Relaxed structures: MoPd3

Films of MoPd3 with (11-20) faces were cut to different thicknesses. Each has the bulk's composition, and bare surfaces. Indices refer to the conventional cell of the ordered crystal (R-3m). On the cubic axes of the simpler crystal in which Mo and Pd aren't told apart, (11-20) is of the type {110}. The in-plane lattice was held at the bulk's, and all atoms relaxed.

The (11-20) surface of MoPd3 (R-3m), 4.1 Å film, relaxed in r2SCAN:
12
Lattice="9.187 0.0038 0 -0.8344 4.7166 0 0 0 15.7475" pbc="T T F"
Pd 1.987 1.12 6.529
Pd 6.365 3.601 6.529
Pd 4.593 0.002 6.561
Mo -0.417 2.358 6.727
Mo 0 0 7.874
Pd 6.678 1.257 7.874
Pd 4.176 2.36 7.874
Pd 1.675 3.463 7.874
Mo -0.417 2.358 9.021
Pd 4.593 0.002 9.187
Pd 1.987 1.12 9.219
Pd 6.365 3.601 9.219

The (11-20) surface of MoPd3 (R-3m), 4.1 Å film, relaxed in PBEsol:
12
Lattice="9.1058 0 0 -0.829 4.686 0 0 0 15.7475" pbc="T T F"
Pd 1.977 1.118 6.542
Pd 6.299 3.568 6.542
Pd 4.553 0 6.569
Mo -0.414 2.343 6.715
Mo 0 0 7.874
Pd 6.622 1.24 7.874
Pd 4.138 2.343 7.874
Pd 1.655 3.446 7.874
Mo -0.414 2.343 9.033
Pd 4.553 0 9.178
Pd 1.977 1.118 9.205
Pd 6.299 3.568 9.205

The (11-20) surface of MoPd3 (R-3m), 5.5 Å film, relaxed in r2SCAN:
16
Lattice="9.187 0.0038 0 -0.8344 4.7166 0 0 0 17.1212" pbc="T T F"
Pd 4.593 0.002 6.547
Pd 1.985 1.218 6.538
Pd 6.367 3.502 6.538
Mo -0.417 2.358 6.854
Mo 0 0 7.841
Pd 6.686 1.177 7.797
Pd 4.176 2.36 7.832
Pd 1.667 3.544 7.797
Pd 4.593 0.002 9.289
Pd 2.084 1.185 9.325
Mo -0.417 2.358 9.28
Pd 6.268 3.535 9.325
Mo 0 0 10.267
Pd 6.785 1.144 10.583
Pd 4.176 2.36 10.574
Pd 1.568 3.577 10.583

The (11-20) surface of MoPd3 (R-3m), 5.5 Å film, relaxed in PBEsol:
16
Lattice="9.1058 0 0 -0.829 4.686 0 0 0 17.1212" pbc="T T F"
Pd 4.553 0 6.565
Pd 1.98 1.209 6.559
Pd 6.297 3.477 6.559
Mo -0.414 2.343 6.847
Mo 0 0 7.84
Pd 6.627 1.164 7.804
Pd 4.138 2.343 7.843
Pd 1.65 3.522 7.804
Pd 4.553 0 9.278
Pd 2.065 1.179 9.317
Mo -0.414 2.343 9.282
Pd 6.212 3.507 9.317
Mo 0 0 10.274
Pd 6.712 1.134 10.562
Pd 4.138 2.343 10.556
Pd 1.565 3.552 10.562

The (11-20) surface of MoPd3 (R-3m), 6.9 Å film, relaxed in r2SCAN:
20
Lattice="9.187 0.0038 0 -0.8344 4.7166 0 0 0 18.4949" pbc="T T F"
Pd 1.984 1.175 6.537
Pd 6.369 3.545 6.537
Pd 4.593 0.002 6.586
Mo -0.417 2.358 6.744
Pd 6.712 1.204 7.78
Pd 4.176 2.36 7.821
Pd 1.64 3.516 7.78
Mo 0 0 7.852
Pd 4.593 0.002 9.247
Pd 2.06 1.148 9.247
Mo -0.417 2.358 9.247
Pd 6.292 3.572 9.247
Mo 0 0 10.643
Pd 6.712 1.204 10.715
Pd 4.176 2.36 10.674
Pd 1.64 3.516 10.715
Mo -0.417 2.358 11.751
Pd 4.593 0.002 11.909
Pd 1.984 1.175 11.958
Pd 6.369 3.545 11.958

The (11-20) surface of MoPd3 (R-3m), 6.9 Å film, relaxed in PBEsol:
20
Lattice="9.1058 0 0 -0.829 4.686 0 0 0 18.4949" pbc="T T F"
Pd 4.553 0 6.607
Pd 1.981 1.162 6.559
Pd 6.296 3.524 6.559
Mo -0.414 2.343 6.738
Mo 0 0 7.84
Pd 6.651 1.2 7.795
Pd 4.138 2.343 7.837
Pd 1.626 3.486 7.795
Pd 4.553 0 9.247
Pd 2.038 1.135 9.247
Mo -0.414 2.343 9.247
Pd 6.239 3.551 9.247
Mo 0 0 10.655
Pd 6.651 1.2 10.7
Pd 4.138 2.343 10.658
Pd 1.626 3.486 10.7
Mo -0.414 2.343 11.757
Pd 4.553 0 11.888
Pd 1.981 1.162 11.936
Pd 6.296 3.524 11.936

The (11-20) surface of MoPd3 (R-3m), 8.2 Å film, relaxed in r2SCAN:
24
Lattice="9.187 0.0038 0 -0.8344 4.7166 0 0 0 19.8686" pbc="T T F"
Pd 1.988 1.174 6.514
Pd 6.365 3.546 6.514
Pd 4.593 0.002 6.568
Mo -0.417 2.358 6.746
Mo 0 0 7.809
Pd 6.708 1.208 7.784
Pd 4.176 2.36 7.843
Pd 1.645 3.512 7.784
Pd 2.033 1.135 9.243
Mo -0.417 2.358 9.209
Pd 6.319 3.585 9.243
Pd 4.593 0.002 9.257
Pd 6.737 1.227 10.626
Pd 4.176 2.36 10.612
Pd 1.616 3.493 10.626
Mo 0 0 10.66
Pd 4.593 0.002 12.025
Pd 2.062 1.154 12.085
Mo -0.417 2.358 12.06
Pd 6.29 3.566 12.085
Mo 0 0 13.123
Pd 4.176 2.36 13.3
Pd 6.782 1.188 13.354
Pd 1.57 3.532 13.354

The (11-20) surface of MoPd3 (R-3m), 8.2 Å film, relaxed in PBEsol:
24
Lattice="9.1058 0 0 -0.829 4.686 0 0 0 19.8686" pbc="T T F"
Pd 1.982 1.166 6.547
Pd 6.294 3.52 6.547
Pd 4.553 0 6.598
Mo -0.414 2.343 6.747
Mo 0 0 7.817
Pd 6.647 1.197 7.806
Pd 1.63 3.489 7.806
Pd 4.138 2.343 7.862
Mo -0.414 2.343 9.223
Pd 4.553 0 9.264
Pd 2.02 1.133 9.25
Pd 6.257 3.553 9.25
Mo 0 0 10.646
Pd 6.671 1.21 10.618
Pd 4.138 2.343 10.605
Pd 1.606 3.476 10.618
Pd 4.553 0 12.006
Pd 2.044 1.146 12.063
Mo -0.414 2.343 12.051
Pd 6.233 3.54 12.063
Mo 0 0 13.121
Pd 6.709 1.177 13.321
Pd 4.138 2.343 13.271
Pd 1.568 3.509 13.321
